Relaxed structures: Ir

In pure Ir, one Ir atom in 27 was replaced by Y or Er. All runs used one cell of 27 atoms, in which the atoms and the lattice relaxed.

Ir (Fm-3m), relaxed in PBEsol (our DFT code):
{"group": "Fm-3m", "cell": {"a": 3.83}, "sites": [["Ir", "4a", 0, 0, 0]]}

Y substituting for Ir in Ir (Fm-3m), 1 in 27, relaxed in PBEsol (our DFT code):
{"group": "Fm-3m", "cell": {"a": 11.564}, "sites": [["Ir", "24e", 0, 0, 0.3318], ["Ir", "32f", 0.1667, 0.1667, 0.3333], ["Ir", "48h", 0, 0.1683, 0.1683], ["Y", "4a", 0, 0, 0]]}

Y substituting for Ir in Ir (Fm-3m), 1 in 27, relaxed in r2SCAN (VASP):
{"group": "Fm-3m", "cell": {"a": 11.634}, "sites": [["Ir", "24e", 0, 0, 0.3316], ["Ir", "32f", 0.1667, 0.1667, 0.3333], ["Ir", "48h", 0, 0.1683, 0.1683], ["Y", "4a", 0, 0, 0]]}

Er substituting for Ir in Ir (Fm-3m), 1 in 27, spin-polarized, relaxed in PBEsol (our DFT code):
{"group": "Fm-3m", "cell": {"a": 11.551}, "sites": [["Er", "4a", 0, 0, 0], ["Ir", "24e", 0, 0, 0.332], ["Ir", "32f", 0.1668, 0.1668, 0.3332], ["Ir", "48h", 0, 0.1675, 0.1675]]}
